Relaxed structures: CrCo2Ge

Hydrostatic pressure was applied to CrCo2Ge. The atoms and the lattice relaxed at each pressure.

CrCo2Ge (P4/mmm), spin-polarized, relaxed in r2SCAN (GPAW):
{"group": "P4/mmm", "cell": {"a": 3.963, "c": 2.957}, "sites": [["Co", "2e", 0, 0.5, 0.5], ["Cr", "1a", 0, 0, 0], ["Ge", "1c", 0.5, 0.5, 0]]}

CrCo2Ge (P4/mmm), at 2 GPa, spin-polarized, relaxed in PBEsol (VASP):
{"group": "P4/mmm", "cell": {"a": 3.906, "c": 2.957}, "sites": [["Co", "2e", 0, 0.5, 0.5], ["Cr", "1a", 0, 0, 0], ["Ge", "1c", 0.5, 0.5, 0]]}

CrCo2Ge (P4/mmm), at 2 GPa, spin-polarized, relaxed in r2SCAN (GPAW):
{"group": "P4/mmm", "cell": {"a": 3.951, "c": 2.949}, "sites": [["Co", "2e", 0, 0.5, 0.5], ["Cr", "1a", 0, 0, 0], ["Ge", "1c", 0.5, 0.5, 0]]}

CrCo2Ge (P4/mmm), at 4 GPa, spin-polarized, relaxed in PBEsol (VASP):
{"group": "P4/mmm", "cell": {"a": 3.896, "c": 2.949}, "sites": [["Co", "2e", 0, 0.5, 0.5], ["Cr", "1a", 0, 0, 0], ["Ge", "1c", 0.5, 0.5, 0]]}

CrCo2Ge (P4/mmm), at 4 GPa, spin-polarized, relaxed in r2SCAN (GPAW):
{"group": "P4/mmm", "cell": {"a": 3.94, "c": 2.94}, "sites": [["Co", "2e", 0, 0.5, 0.5], ["Cr", "1a", 0, 0, 0], ["Ge", "1c", 0.5, 0.5, 0]]}

CrCo2Ge (P4/mmm), at 6 GPa, spin-polarized, relaxed in PBEsol (VASP):
{"group": "P4/mmm", "cell": {"a": 3.885, "c": 2.941}, "sites": [["Co", "2e", 0, 0.5, 0.5], ["Cr", "1a", 0, 0, 0], ["Ge", "1c", 0.5, 0.5, 0]]}

CrCo2Ge (P4/mmm), at 6 GPa, spin-polarized, relaxed in r2SCAN (GPAW):
{"group": "P4/mmm", "cell": {"a": 3.93, "c": 2.932}, "sites": [["Co", "2e", 0, 0.5, 0.5], ["Cr", "1a", 0, 0, 0], ["Ge", "1c", 0.5, 0.5, 0]]}
